Relaxed structures: SrAl2HfO6

In SrAl2HfO6, every Hf atom was replaced by Ti, Zr or Sn. Each began in the structure of SrAl2HfO6, and the atoms and the lattice relaxed within its symmetry.

SrAl2HfO6 (I-42m), unstable to distortion according to a learned potential, relaxed in LDA (our DFT code):
{"group": "I-42m", "cell": {"a": 5.129, "c": 7.424}, "sites": [["Al", "4d", 0, 0.5, 0.25], ["Hf", "2b", 0, 0, 0.5], ["O", "4c", 0, 0.5, 0], ["O", "8i", 0.1831, 0.1831, 0.7174], ["Sr", "2a", 0, 0, 0]]}

SrAl2TiO6 (I-42m), unstable to distortion according to a learned potential, relaxed in PBEsol (VASP):
{"group": "I-42m", "cell": {"a": 5.184, "c": 7.333}, "sites": [["Al", "4d", 0, 0.5, 0.25], ["O", "4c", 0, 0.5, 0], ["O", "8i", 0.1741, 0.1741, 0.7079], ["Sr", "2a", 0, 0, 0], ["Ti", "2b", 0, 0, 0.5]]}

SrAl2TiO6 (I-42m), unstable to distortion according to a learned potential, relaxed in LDA (our DFT code):
{"group": "I-42m", "cell": {"a": 5.116, "c": 7.278}, "sites": [["Al", "4d", 0, 0.5, 0.25], ["O", "4c", 0, 0.5, 0], ["O", "8i", 0.1742, 0.1742, 0.7085], ["Sr", "2a", 0, 0, 0], ["Ti", "2b", 0, 0, 0.5]]}

SrAl2ZrO6 (I-42m), unstable to distortion according to a learned potential, relaxed in LDA (our DFT code):
{"group": "I-42m", "cell": {"a": 5.132, "c": 7.435}, "sites": [["Al", "4d", 0, 0.5, 0.25], ["O", "4c", 0, 0.5, 0], ["O", "8i", 0.1841, 0.1841, 0.7191], ["Sr", "2a", 0, 0, 0], ["Zr", "2b", 0, 0, 0.5]]}

SrAl2SnO6 (I-42m), unstable to distortion according to a learned potential, relaxed in LDA (our DFT code):
{"group": "I-42m", "cell": {"a": 5.208, "c": 7.365}, "sites": [["Al", "4d", 0, 0.5, 0.25], ["O", "4c", 0, 0.5, 0], ["O", "8i", 0.1821, 0.1821, 0.7169], ["Sn", "2b", 0, 0, 0.5], ["Sr", "2a", 0, 0, 0]]}
